Tetragonal ThP2 from first principles

ThP2 was built from ThAs2 (P4/nmm) by replacing As by P.

Method
Our DFT code relaxed the cell in r2SCAN, with our DFT code's soft PAW datasets, plane waves to 500 eV, Gaussian smearing of 0.1 eV. A copy was also relaxed with PBEsol (our DFT code), the machine-learned potential MACE-MPA-0 and BLYP (VASP).

Computing times, on virtual CPUs of a shared Intel Xeon (Granite Rapids) server
Method | k-points | One run
r2SCAN (our DFT code) | 9×9×4 | 54 s on 1 CPU
r2SCAN (VASP) | 9×9×4 | not given
PBEsol (our DFT code) | 9×9×4 | 24 s on 1 CPU
BLYP (VASP) | 9×9×4 | not given
r2SCAN+SOC (our DFT code) | 9×9×4 | 68 s on 6 CPUs
MACE-MPA-0 | n/a | under 1 s on 1 CPU
One run is the wall time to compute the 6-atom cell from scratch, at fixed geometry with those k-points, plus any analysis of its bands, orbitals and charges, which differs between methods.

A machine-learned potential finds that this structure, once disturbed, distorts and gains at least 32 meV per atom. The formation energy's elemental references include orthorhombic P. The density of states is a broadened average over interpolated bands, and can be 20% or more from the value at the Fermi level itself.

Properties
Method | Formation energy (eV/atom) | Volume per atom (Å³) | Density of states at E_F (states/eV per atom)
r2SCAN | −1.177 | 22.08 | 0.38
PBEsol | −1.080 | 21.12 | 0.43
MACE-MPA-0 | −1.059 | 21.58 | n/a
BLYP | −1.047 | 23.41 | 0.42

It has no band gap in r2SCAN, and the states at the Fermi level are mainly P p.

Stability
At 0 K, PBEsol finds it unstable, with imaginary vibration at the zone centre (down to 86i cm⁻¹).

Structure
The crystal is tetragonal (P4/nmm). Its primitive cell in extended XYZ format, in Å:
6
Lattice="3.9749 0 0 0 3.9749 0 0 0 8.3848" pbc="T T T"
P 1.987 1.987 0
P 0 0 0
P 0 1.987 5.327
P 1.987 0 3.058
Th 0 1.987 2.361
Th 1.987 0 6.024